Relaxed structures: AgCl

Films of AgCl with (001) faces were cut to different thicknesses. Each has the bulk's composition, and bare surfaces. The in-plane lattice was held at the bulk's, and all atoms relaxed.

The (001) surface of AgCl (Fm-3m), 11.2 Å film, relaxed in PBE (GPAW):
8
Lattice="3.9633 0 0 0 3.9633 0 0 0 21.4079" pbc="T T F"
Cl 0 0 6.412
Ag 1.982 1.982 6.586
Ag 0 0 9.221
Cl 1.982 1.982 9.34
Cl 0 0 12.067
Ag 1.982 1.982 12.187
Ag 0 0 14.822
Cl 1.982 1.982 14.996

The (001) surface of AgCl (Fm-3m), 16.8 Å film, relaxed in PBE (GPAW):
12
Lattice="3.9633 0 0 0 3.9633 0 0 0 27.0131" pbc="T T F"
Cl 0 0 6.404
Ag 1.982 1.982 6.562
Ag 0 0 9.227
Cl 1.982 1.982 9.317
Cl 0 0 12.081
Ag 1.982 1.982 12.131
Ag 0 0 14.882
Cl 1.982 1.982 14.932
Cl 0 0 17.696
Ag 1.982 1.982 17.786
Ag 0 0 20.451
Cl 1.982 1.982 20.61
